Tetragonal BeZnSnPbP4 from first principles

BeZnSnPbP4 was modelled from BeZnSn2As4 (I-4) by replacing 50% of the Sn by Pb in an ordered pattern, then replacing As by P.

The geometry is from r2SCAN (500 eV cutoff) under symmetry constraints. Values from the hybrid HSE06 and PBEsol follow a separate relaxation.

Computing times, on virtual CPUs of a shared Intel Xeon server
Method | k-points | One run
r2SCAN | 9×9×9 | 2.8 min on 2 CPUs
PBEsol | 9×9×9 | 5.8 min on 2 CPUs
r2SCAN+SOC | 9×9×9 | 7.2 min on 2 CPUs
HSE06 | 9×9×9 | 3.5 min on 12 CPUs
HISS | 9×9×9 | 1.8 min on 12 CPUs
One run is the wall time to compute the 8-atom cell from scratch, at fixed geometry with those k-points, plus any analysis of its bands, orbitals and charges, which differs between methods.

Spin-orbit coupling is left out of the properties listed below, though the crystal holds Pb. The formation energy's elemental references include orthorhombic P.

data_BeZnSnPbP4
_symmetry_space_group_name_H-M 'I-4'
_symmetry_Int_Tables_number 82
_cell_length_a 5.57
_cell_length_b 5.57
_cell_length_c 11.211
_cell_angle_alpha 90
_cell_angle_beta 90
_cell_angle_gamma 90
loop_
_atom_site_label
_atom_site_fract_x
_atom_site_fract_y
_atom_site_fract_z
Be1 0 0 0
Zn1 0.5 0 0.25
P1 0.2943 0.2717 0.3775
Pb1 0 0 0.5
Sn1 0 0.5 0.25

Be has 4 P at 2.19 Å; Zn has 4 P at 2.38 Å; Sn has 4 P at 2.52 Å.

Band gap (eV): r2SCAN gives 0.45, HSE06 gives 0.95, PBEsol gives 0.17
Formation energy (eV/atom): r2SCAN gives −0.190, HSE06 gives −0.169, PBEsol gives −0.104
Volume per atom (Å³): r2SCAN gives 21.74, HSE06 gives 21.69, PBEsol gives 21.37
Harmonic-mean hole mass (m_e): r2SCAN gives 0.16, HSE06 gives 0.19

In r2SCAN the gap is indirect; the valence edge is mainly P p; the conduction edge is mainly P p and Pb s. The hybrid HISS in a DFT program disagrees on the band gap, giving 1.29 eV.

At 0 K, the machine-learned potential PET-OMat-S finds no imaginary vibration in a supercell of 64 atoms.